HfMo2Nb2N5 (I4mm)

HfMo2Nb2N5 was derived from HfTa2Nb2N5 (I4mm; itself made from NbN by substitution) by replacing Ta by Mo.

We optimised the atoms and lattice with plane-wave PBEsol in VASP, keeping the symmetry. For comparison we relaxed it with the machine-learned potential SevenNet-l3i5.

Computing times, on virtual CPUs of a shared server
Method | k-points | One run
PBEsol (VASP) | 10×10×10 | 3.2 min on 2 CPUs
SCAN (VASP) | 10×10×10 | 7.6 min on 2 CPUs
SevenNet-l3i5 | n/a | 1.2 s on 1 CPU
One run is the wall time to compute the 10-atom cell from scratch, at fixed geometry with those k-points, plus any analysis of its bands, orbitals and charges, which differs between methods.

A machine-learned potential finds that this structure, once disturbed, distorts and gains at least 46 meV per atom. The density of states is a broadened average over interpolated bands, and can be 20% or more from the value at the Fermi level itself.

Property | PBEsol | SevenNet-l3i5
Formation energy (eV/atom) | −1.042 | −0.826
Volume per atom (Å³) | 10.50 | 10.94
Density of states at E_F (states/eV per atom) | 0.41 | n/a

It has no band gap in PBEsol, and the states at the Fermi level are mainly Mo d and Nb d. With 13×13×13 k-points in place of 10×10×10, PBEsol gives a density of states at E_F of 0.37 states/eV per atom.

At 0 K, SevenNet-l3i5 finds it unstable, with imaginary vibration at the zone centre (down to 185i cm⁻¹).

The crystal is tetragonal (I4mm). Its primitive cell in fractional coordinates:
a, b, c = 3.072, 3.072, 11.33 Å; α, β, γ = 97.79°, 82.21°, 90°
N 0.0064 0.9936 0.9873
N 0.3962 0.6038 0.2077
N 0.7992 0.2008 0.4016
N 0.2035 0.7965 0.593
N 0.5925 0.4075 0.815
Nb 0.6908 0.3092 0.6184
Nb 0.4942 0.5058 0.0116
Hf 0.3019 0.6981 0.3963
Mo 0.9086 0.0914 0.1827
Mo 0.1067 0.8933 0.7865